Relaxed structures: PbTiO3

One point defect at a time was put into PbTiO3: O vacancy (2-fold site); O vacancy (1-fold site); Pb vacancy. The perfect cell has 30 atoms. Its lattice was held, and the atoms relaxed.

PbTiO3 (P21/m), relaxed in HSE06:
{"group": "P2_1/m", "cell": {"a": 6.23, "b": 3.839, "c": 6.823, "beta": 107.19}, "sites": [["O", "2e", 0.1749, 0.25, 0.6319], ["O", "2e", 0.3243, 0.75, 0.3006], ["O", "2e", 0.459, 0.75, 0.883], ["Pb", "2e", 0.0786, 0.25, 0.2902], ["Ti", "2e", 0.4586, 0.25, 0.8138]]}

PbTiO3 (started in P21/m), relaxed in r2SCAN+rVV10:
{"group": "P-1", "cell": {"a": 3.828, "b": 6.155, "c": 6.505, "alpha": 74.99, "beta": 90.0, "gamma": 90.0}, "sites": [["O", "2i", 0.2499, 0.1623, 0.3686], ["O", "2i", 0.25, 0.5515, 0.8783], ["O", "2i", 0.2501, 0.6709, 0.3216], ["Pb", "2i", 0.2498, 0.072, 0.724], ["Ti", "2i", 0.25, 0.4528, 0.1943]]}

A neutral O vacancy (2-fold site) in PbTiO3 (P21/m), 30-atom cell, relaxed in HSE06:
29
Lattice="6.23 -3.8392 0.079 -2.0993 3.8392 6.4915 -6.23 -7.6783 -0.079" pbc="T T T"
O -3.043 -8.645 0.723
O -3.067 -4.807 0.709
O 3.203 -4.78 0.761
Ti -3.227 -6.728 1.17
Ti -3.227 -2.868 1.153
Ti 2.991 -2.878 1.234
O -4.784 -6.781 1.921
Pb -0.138 -4.81 1.86
Pb -0.138 -0.947 1.858
O 1.446 -6.65 1.99
O 1.41 -2.884 1.95
Pb -0.056 -8.632 2.211
O -1.84 -6.705 2.381
O -1.837 -2.875 2.352
O 4.365 -2.897 2.461
O -0.257 -4.799 4.093
O -0.279 -0.969 4.093
O -3.529 -4.814 4.505
Pb -1.925 -6.756 4.605
Pb -1.932 -2.883 4.592
O -3.498 -0.953 4.561
O 2.711 -0.946 4.579
Pb -1.987 0.973 4.592
Ti -5.059 -4.8 5.282
Ti 1.125 -4.798 5.315
Ti 1.121 -0.953 5.29
O -5.33 -2.905 5.647
O 0.936 -2.874 5.742
O 0.874 0.987 5.711

A neutral O vacancy (2-fold site) in PbTiO3 (P21/m), 30-atom cell, relaxed in PBEsol (doubtful: it relaxed to a cell whose proportions differ from the given one's by over 8%):
29
Lattice="6.1645 -3.8159 0.1345 -2.019 3.8159 6.4101 -6.1645 -7.6319 -0.1345" pbc="T T T"
O -2.94 -8.593 0.7
O -2.983 -4.776 0.684
O 3.242 -4.751 0.79
Ti -3.171 -6.685 1.142
Ti -3.172 -2.849 1.125
Ti 2.987 -2.863 1.265
Pb -0.15 -4.769 1.784
Pb -0.153 -0.944 1.796
O -4.725 -6.748 1.914
O 1.439 -6.598 2.037
O 1.404 -2.867 1.99
Pb -0.06 -8.584 2.179
O -1.76 -6.658 2.336
O -1.757 -2.861 2.313
O 4.382 -2.881 2.483
O -0.263 -4.772 4.039
O -0.28 -0.957 4.048
O -3.449 -4.784 4.385
O -3.416 -0.945 4.437
O 2.735 -0.946 4.499
Pb -1.834 -6.718 4.584
Pb -1.856 -2.873 4.576
Pb -1.885 0.969 4.583
Ti -4.98 -4.772 5.178
Ti 1.148 -0.95 5.228
Ti 1.14 -4.768 5.253
O -5.289 -2.888 5.532
O 0.914 -2.856 5.681
O 0.859 0.978 5.654

A neutral O vacancy (2-fold site) in PbTiO3 (P21/m), 30-atom cell, relaxed in r2SCAN:
29
Lattice="6.1985 -3.8408 0.149 -2.0142 3.8408 6.3663 -6.1985 -7.6815 -0.149" pbc="T T T"
O -3.011 -8.65 0.687
O -3.046 -4.807 0.678
O 3.216 -4.782 0.797
Ti -3.19 -6.733 1.136
Ti -3.19 -2.865 1.123
Ti 2.998 -2.879 1.272
Pb -0.12 -4.807 1.779
Pb -0.121 -0.951 1.781
O -4.746 -6.797 1.913
O 1.413 -2.889 2.007
O 1.458 -6.633 2.061
Pb -0.027 -8.64 2.162
O -1.778 -6.696 2.323
O -1.767 -2.881 2.299
O 4.4 -2.903 2.478
O -0.251 -4.799 4.02
O -0.268 -0.969 4.02
O -3.434 -4.829 4.323
O -3.419 -0.94 4.382
Pb -1.869 -2.888 4.549
O 2.76 -0.951 4.461
Pb -1.926 0.959 4.546
Pb -1.874 -6.737 4.556
Ti -4.978 -4.804 5.108
Ti 1.166 -4.798 5.219
Ti 1.171 -0.955 5.19
O -5.241 -2.906 5.474
O 0.975 -2.875 5.645
O 0.923 0.985 5.612

A neutral O vacancy (2-fold site) in PbTiO3 (P21/m), 30-atom cell, relaxed in r2SCAN+rVV10:
29
Lattice="6.1513 -3.8277 0.2267 -1.9154 3.8277 6.2167 -6.1513 -7.6554 -0.2267" pbc="T T T"
O -2.949 -8.622 0.639
O -3.007 -4.79 0.64
O 3.233 -4.765 0.83
Ti -3.142 -6.713 1.093
Ti -3.142 -2.852 1.084
Ti 3.004 -2.87 1.307
Pb -0.092 -4.784 1.703
Pb -0.094 -0.954 1.712
O -4.687 -6.789 1.885
Pb -0.004 -8.612 2.081
O 1.47 -6.592 2.114
O 1.43 -2.883 2.058
O -1.702 -6.665 2.246
O -1.696 -2.874 2.234
O 4.434 -2.899 2.481
O -0.236 -4.781 3.941
O -0.25 -0.969 3.945
O -3.347 -4.815 4.131
O -3.333 -0.932 4.196
O 2.802 -0.951 4.337
Pb -1.797 -6.711 4.479
Pb -1.805 -2.88 4.485
Pb -1.852 0.954 4.469
Ti -4.889 -4.79 4.91
Ti 1.209 -4.78 5.111
Ti 1.222 -0.952 5.077
O -5.154 -2.896 5.287
O 1.016 -2.863 5.538
O 0.961 0.98 5.502

A neutral O vacancy (1-fold site) in PbTiO3 (P21/m), 30-atom cell, relaxed in HSE06:
29
Lattice="6.23 -3.8392 0.079 -2.0993 3.8392 6.4915 -6.23 -7.6783 -0.079" pbc="T T T"
O -3.266 -8.637 0.738
O -3.286 -4.807 0.66
O 3.003 -4.797 0.773
Ti -3.275 -2.878 1.149
Ti -3.274 -6.711 1.167
Ti 2.978 -2.892 1.269
Pb -0.081 -8.63 1.899
O -4.895 -6.703 1.876
Pb -0.096 -4.8 1.904
Pb -0.075 -0.96 1.916
O 1.355 -6.717 1.975
O 1.372 -2.901 1.997
O -1.969 -6.659 2.401
O -1.954 -2.934 2.375
O 4.336 -2.887 2.458
O -6.321 -4.853 4.037
O -0.204 -4.817 4.142
O -0.147 -0.889 4.135
O -3.447 -0.971 4.454
O 2.807 -0.94 4.549
Pb -2.231 -6.552 4.647
Pb -2.221 -3.017 4.617
Pb -2.005 0.938 4.613
Ti -5.088 -4.8 5.301
Ti 1.184 -4.792 5.295
Ti 1.214 -0.965 5.306
O -4.928 -2.909 5.692
O 1.218 -2.88 5.763
O 1.289 0.985 5.798

A neutral O vacancy (1-fold site) in PbTiO3 (P21/m), 30-atom cell, relaxed in PBEsol (doubtful: it relaxed to a cell whose proportions differ from the given one's by over 8%):
29
Lattice="6.1645 -3.8159 0.1345 -2.019 3.8159 6.4101 -6.1645 -7.6319 -0.1345" pbc="T T T"
O -3.202 -4.778 0.641
O -3.22 -8.585 0.707
O 3.012 -4.769 0.809
Ti -3.217 -6.669 1.143
Ti -3.211 -2.863 1.126
Ti 2.964 -2.876 1.299
Pb -0.104 -4.779 1.831
Pb -0.107 -8.572 1.852
O -4.827 -6.653 1.879
Pb -0.095 -0.956 1.862
O 1.362 -6.682 2.035
O 1.359 -2.887 2.039
O -1.847 -2.915 2.331
O -1.87 -6.63 2.357
O 4.354 -2.856 2.472
O -6.302 -4.814 3.963
O -0.215 -4.791 4.096
O -0.174 -0.9 4.102
O -3.359 -0.964 4.31
O 2.823 -0.934 4.457
Pb -2.135 -6.507 4.623
Pb -2.11 -2.999 4.591
Pb -1.923 0.94 4.598
Ti -5.009 -4.769 5.186
Ti 1.213 -4.765 5.225
Ti 1.237 -0.961 5.238
O -4.828 -2.892 5.564
O 1.24 -2.863 5.697
O 1.31 0.978 5.724

A neutral O vacancy (1-fold site) in PbTiO3 (P21/m), 30-atom cell, relaxed in r2SCAN:
29
Lattice="6.1985 -3.8408 0.149 -2.0142 3.8408 6.3663 -6.1985 -7.6815 -0.149" pbc="T T T"
O -3.239 -4.809 0.632
O -3.238 -8.641 0.704
O 3.002 -4.802 0.818
Ti -3.233 -6.713 1.133
Ti -3.229 -2.882 1.119
Ti 2.98 -2.895 1.309
Pb -0.08 -8.63 1.831
Pb -0.071 -4.811 1.814
Pb -0.068 -0.962 1.839
O -4.848 -6.698 1.868
O 1.379 -6.73 2.051
O 1.375 -2.902 2.056
O -1.879 -6.666 2.338
O -1.855 -2.935 2.31
O 4.38 -2.88 2.471
O -6.315 -4.853 3.907
O -0.19 -4.82 4.059
O -0.156 -0.905 4.065
O -3.362 -0.972 4.273
O 2.845 -0.935 4.431
Pb -2.152 -6.544 4.59
Pb -2.122 -3.013 4.558
Pb -1.936 0.954 4.566
Ti -5.019 -4.802 5.132
Ti 1.236 -4.796 5.19
Ti 1.252 -0.967 5.204
O -4.848 -2.911 5.513
O 1.268 -2.882 5.661
O 1.32 0.982 5.692

A neutral O vacancy (1-fold site) in PbTiO3 (P21/m), 30-atom cell, relaxed in r2SCAN+rVV10:
29
Lattice="6.1513 -3.8277 0.2267 -1.9154 3.8277 6.2167 -6.1513 -7.6554 -0.2267" pbc="T T T"
O -3.154 -4.797 0.601
O -3.156 -8.615 0.665
O 3.034 -4.79 0.864
Ti -3.172 -6.695 1.093
Ti -3.17 -2.877 1.08
Ti 2.983 -2.888 1.344
Pb -0.044 -4.799 1.733
Pb -0.063 -8.599 1.757
O -4.775 -6.678 1.836
Pb -0.05 -0.952 1.754
O 1.406 -6.714 2.104
O 1.386 -2.892 2.092
O -1.755 -2.931 2.233
O -1.783 -6.648 2.267
O 4.419 -2.865 2.473
O -6.273 -4.829 3.749
O -0.175 -4.808 3.975
O -0.166 -0.927 3.982
O -3.27 -0.96 4.092
O 2.87 -0.931 4.325
Pb -2.079 -6.505 4.514
Pb -2.002 -2.968 4.474
Pb -1.854 0.972 4.49
Ti -4.931 -4.787 4.936
Ti 1.283 -4.785 5.076
Ti 1.282 -0.969 5.09
O -4.767 -2.902 5.311
O 1.27 -2.875 5.542
O 1.303 0.97 5.568

A neutral Pb vacancy in PbTiO3 (P21/m), 30-atom cell, relaxed in HSE06:
29
Lattice="6.23 -3.8392 0.079 -2.0993 3.8392 6.4915 -6.23 -7.6783 -0.079" pbc="T T T"
O -3.107 -4.799 0.625
O -3.064 -8.67 0.716
O 3.15 -4.792 0.708
Ti -3.225 -6.702 1.108
Ti -3.261 -2.884 1.119
Ti 2.951 -2.912 1.27
O -4.8 -6.822 1.746
Pb -0.178 -0.813 1.83
O 1.427 -6.613 1.92
Pb -0.101 -4.929 1.874
O 1.413 -2.913 2.043
O -1.866 -6.616 2.332
O 4.329 -2.986 2.448
O -1.943 -2.914 2.375
O -0.262 -0.943 4.109
O -0.341 -5.114 4.221
Pb -1.938 -6.733 4.379
O -3.454 -0.933 4.491
Pb -2.015 -2.82 4.569
Pb -1.928 1.012 4.559
O -6.807 -4.458 4.667
O 2.82 -0.657 4.686
O -3.315 -5.167 4.77
Ti 1.187 -4.81 5.299
Ti 1.135 -0.914 5.288
Ti -5.077 -4.824 5.377
O 1.038 -2.866 5.635
O -4.855 -2.922 5.658
O 0.763 0.979 5.709

A neutral Pb vacancy in PbTiO3 (P21/m), 30-atom cell, relaxed in PBEsol (doubtful: it relaxed to a cell whose proportions differ from the given one's by over 8%):
29
Lattice="6.1645 -3.8159 0.1345 -2.019 3.8159 6.4101 -6.1645 -7.6319 -0.1345" pbc="T T T"
O -3.073 -4.764 0.606
O -3.049 -8.615 0.695
O 3.143 -4.763 0.759
Ti -3.188 -6.659 1.077
Ti -3.204 -2.866 1.114
Ti 2.941 -2.886 1.313
O -4.731 -6.776 1.819
Pb -0.07 -4.85 1.783
Pb -0.15 -0.827 1.789
O 1.446 -6.559 2.037
O 1.397 -2.89 2.119
O -1.756 -6.586 2.215
O -1.823 -2.918 2.321
O 4.335 -2.948 2.466
O -0.331 -5.021 4.14
O -0.272 -0.944 4.075
Pb -1.862 -6.696 4.28
O -3.362 -0.927 4.388
O -6.703 -4.505 4.505
Pb -1.917 -2.827 4.536
Pb -1.859 0.996 4.537
O -3.239 -5.09 4.644
O 2.836 -0.695 4.615
Ti 1.203 -4.773 5.24
Ti 1.152 -0.918 5.241
Ti -4.988 -4.799 5.256
O -4.835 -2.896 5.517
O 1.026 -2.846 5.587
O 0.795 0.96 5.658

A neutral Pb vacancy in PbTiO3 (P21/m), 30-atom cell, relaxed in r2SCAN:
29
Lattice="6.1985 -3.8408 0.149 -2.0142 3.8408 6.3663 -6.1985 -7.6815 -0.149" pbc="T T T"
O -3.111 -4.799 0.589
O -3.089 -8.667 0.682
O 3.114 -4.796 0.764
Ti -3.207 -6.698 1.069
Ti -3.226 -2.892 1.106
Ti 2.952 -2.905 1.319
O -4.752 -6.813 1.814
Pb -0.044 -4.902 1.768
Pb -0.127 -0.813 1.77
O 1.454 -6.62 2.046
O 1.418 -2.906 2.139
O -1.766 -6.622 2.198
O -1.847 -2.942 2.311
O 4.366 -2.968 2.457
O -0.253 -0.949 4.042
O -0.31 -5.072 4.108
Pb -1.86 -6.741 4.259
O -3.366 -0.942 4.328
O -6.727 -4.51 4.465
Pb -1.932 -2.841 4.514
Pb -1.875 1.005 4.508
O -3.237 -5.14 4.607
O 2.865 -0.681 4.591
Ti -5.003 -4.83 5.199
Ti 1.232 -4.805 5.194
Ti 1.173 -0.921 5.204
O -4.819 -2.919 5.47
O 1.087 -2.865 5.546
O 0.819 0.972 5.621

A neutral Pb vacancy in PbTiO3 (P21/m), 30-atom cell, relaxed in r2SCAN+rVV10:
29
Lattice="6.1513 -3.8277 0.2267 -1.9154 3.8277 6.2167 -6.1513 -7.6554 -0.2267" pbc="T T T"
O -3.08 -4.78 0.542
O -3.095 -8.634 0.64
O 3.115 -4.779 0.816
Ti -3.176 -6.669 1.018
Ti -3.179 -2.885 1.072
Ti 2.949 -2.89 1.366
Pb -0.001 -4.855 1.669
Pb -0.09 -0.795 1.712
O -4.7 -6.766 1.82
O -1.676 -6.606 2.068
O 1.464 -6.597 2.106
O -1.765 -2.958 2.241
O 1.426 -2.906 2.209
O 4.392 -2.933 2.466
O -0.276 -5.035 4.004
O -0.231 -0.947 3.969
Pb -1.765 -6.727 4.125
O -3.265 -0.946 4.148
O -6.621 -4.519 4.258
O -3.144 -5.129 4.442
Pb -1.847 -2.849 4.446
Pb -1.811 0.996 4.443
O 2.908 -0.683 4.486
Ti -4.906 -4.821 5.002
Ti 1.284 -4.786 5.073
Ti 1.223 -0.919 5.102
O -4.744 -2.91 5.267
O 1.136 -2.852 5.442
O 0.862 0.964 5.527
